Relaxed structures: Sn2Te3

One point defect at a time was put into Sn2Te3: Te vacancy (3-fold site); H interstitial; B interstitial. The perfect cell has 35 atoms. Its lattice was held, and the atoms relaxed.

A neutral Te vacancy (3-fold site) in Sn2Te3 (R-3m), 35-atom cell, relaxed in r2SCAN+rVV10:
{"group": "R3", "cell": {"a": 11.178, "c": 30.805}, "sites": [["Sn", "3a", 0, 0, 0.3951], ["Sn", "3a", 0, 0, 0.6019], ["Sn", "9b", 0.0483, 0.8101, 0.2711], ["Sn", "9b", 0.0488, 0.8123, 0.0641], ["Sn", "9b", 0.1429, 0.4295, 0.6015], ["Sn", "9b", 0.1429, 0.4306, 0.3998], ["Te", "3a", 0, 0, 0.7882], ["Te", "3a", 0, 0, 0.999], ["Te", "9b", 0.0406, 0.7998, 0.6637], ["Te", "9b", 0.0457, 0.8092, 0.4504], ["Te", "9b", 0.0462, 0.8083, 0.8815], ["Te", "9b", 0.1383, 0.4228, 0.0019], ["Te", "9b", 0.1408, 0.4305, 0.2149], ["Te", "9b", 0.1468, 0.4322, 0.7862]]}

A neutral Te vacancy (3-fold site) in Sn2Te3 (R-3m), 35-atom cell, relaxed in rVV10:
{"group": "R3", "cell": {"a": 11.565, "c": 30.184}, "sites": [["Sn", "3a", 0, 0, 0.3985], ["Sn", "3a", 0, 0, 0.5975], ["Sn", "9b", 0.0473, 0.8112, 0.0666], ["Sn", "9b", 0.0493, 0.8038, 0.2704], ["Sn", "9b", 0.1401, 0.427, 0.4032], ["Sn", "9b", 0.1435, 0.4293, 0.5982], ["Te", "3a", 0, 0, 0.7927], ["Te", "3a", 0, 0, 0.9982], ["Te", "9b", 0.0424, 0.8042, 0.6635], ["Te", "9b", 0.0456, 0.8094, 0.4558], ["Te", "9b", 0.0475, 0.8074, 0.8756], ["Te", "9b", 0.1393, 0.4251, 0.0006], ["Te", "9b", 0.1406, 0.4258, 0.2092], ["Te", "9b", 0.1484, 0.4355, 0.7911]]}

A neutral H interstitial in Sn2Te3 (R-3m), 35-atom cell, relaxed in r2SCAN+rVV10:
36
Lattice="-8.4498 7.3178 0 -10.5623 -3.6589 0 4.2249 4.8785 10.2683" pbc="T T T"
Te -12.712 0.002 0.013
Te -8.491 -0.031 0.002
Te -4.265 0.025 0.008
Te -0.045 0.005 0.009
Te -10.611 3.667 0.008
Te -6.373 3.67 0.012
Sn -8.491 2.268 1.856
Sn -10.621 -1.244 1.994
Sn -6.358 -1.241 1.985
Sn -12.702 2.427 1.967
Sn -4.28 2.456 2.006
Sn -10.625 6.118 1.968
Sn -6.354 6.137 1.953
Te -10.604 1.196 3.644
Te -12.705 4.846 3.65
Te -8.476 4.854 3.645
Te -4.266 4.902 3.645
Te -6.377 1.198 3.651
Te -2.171 1.217 3.671
Te -6.378 8.551 3.66
H -8.488 6.069 4.994
Te -10.589 3.654 6.611
Te -6.376 3.672 6.609
Te -2.148 3.677 6.609
Te 2.088 3.678 6.65
Te -12.725 7.281 6.629
Te -8.502 7.361 6.65
Te -4.279 7.355 6.645
Sn -4.251 2.409 8.244
Sn -8.478 2.461 8.296
Sn -10.611 6.074 8.314
Sn -6.377 6.093 8.304
Sn -2.159 6.114 8.282
Sn -4.273 9.767 8.34
Sn -8.493 9.855 8.357
Te -10.596 8.529 10.265

A neutral H interstitial in Sn2Te3 (R-3m), 35-atom cell, relaxed in rVV10:
36
Lattice="-8.7425 7.5712 0 -10.9281 -3.7856 0 4.3712 5.0475 10.0614" pbc="T T T"
Te -13.153 -0.006 0.012
Te -4.43 0.052 0.01
Te -10.969 3.791 0.007
Te -6.609 3.786 0.019
Sn -8.784 2.322 1.869
Sn -10.988 -1.285 2.031
Sn -6.585 -1.288 2.046
Sn -13.144 2.516 2.006
Sn -10.994 6.336 1.985
Sn -6.57 6.346 1.978
Sn -4.42 2.562 2.072
Te -8.775 4.987 3.612
Te -10.967 1.249 3.712
Te -6.608 1.253 3.728
Te -2.231 1.254 3.746
Te -13.134 5.025 3.72
Te -4.414 5.085 3.732
Te -6.615 8.832 3.738
H -8.784 6.283 4.986
Te -10.949 3.788 6.328
Te -6.6 3.796 6.323
Te -2.218 3.792 6.332
Te -13.156 7.528 6.332
Te -4.434 7.593 6.347
Te -8.782 0.012 6.357
Te -8.794 7.64 6.448
Sn -8.769 2.543 8.04
Sn -4.406 2.475 7.984
Sn -2.236 6.331 8.016
Sn -10.989 6.279 8.083
Sn -6.586 6.29 8.072
Sn -4.423 10.1 8.065
Sn -8.782 10.258 8.169
Te -10.956 8.835 10.049
Te -4.399 4.991 10.054
Te 4.328 5.055 10.058

A neutral B interstitial in Sn2Te3 (R-3m), 35-atom cell, relaxed in r2SCAN+rVV10:
{"group": "R3", "cell": {"a": 11.178, "c": 30.805}, "sites": [["B", "3a", 0, 0, 0.1403], ["Sn", "3a", 0, 0, 0.3926], ["Sn", "3a", 0, 0, 0.5941], ["Sn", "9b", 0.0517, 0.8096, 0.0565], ["Sn", "9b", 0.0526, 0.8006, 0.2659], ["Sn", "9b", 0.1416, 0.4306, 0.5973], ["Sn", "9b", 0.1512, 0.4274, 0.393], ["Te", "3a", 0, 0, 0.2139], ["Te", "3a", 0, 0, 0.7829], ["Te", "3a", 0, 0, 0.9955], ["Te", "9b", 0.0395, 0.8079, 0.4472], ["Te", "9b", 0.046, 0.8075, 0.8769], ["Te", "9b", 0.0472, 0.8114, 0.665], ["Te", "9b", 0.1382, 0.4274, 0.2088], ["Te", "9b", 0.1453, 0.43, 0.9959], ["Te", "9b", 0.1647, 0.4506, 0.7838]]}

A neutral B interstitial in Sn2Te3 (R-3m), 35-atom cell, relaxed in rVV10:
{"group": "R3", "cell": {"a": 11.565, "c": 30.184}, "sites": [["B", "3a", 0, 0, 0.1427], ["Sn", "3a", 0, 0, 0.3958], ["Sn", "3a", 0, 0, 0.5908], ["Sn", "9b", 0.0518, 0.808, 0.0573], ["Sn", "9b", 0.052, 0.7954, 0.265], ["Sn", "9b", 0.1411, 0.4321, 0.5938], ["Sn", "9b", 0.154, 0.427, 0.395], ["Te", "3a", 0, 0, 0.2177], ["Te", "3a", 0, 0, 0.788], ["Te", "3a", 0, 0, 0.9946], ["Te", "9b", 0.0393, 0.8066, 0.4521], ["Te", "9b", 0.0456, 0.8061, 0.8717], ["Te", "9b", 0.0505, 0.8169, 0.6654], ["Te", "9b", 0.1388, 0.425, 0.2044], ["Te", "9b", 0.1434, 0.4305, 0.9957], ["Te", "9b", 0.1673, 0.4553, 0.7864]]}
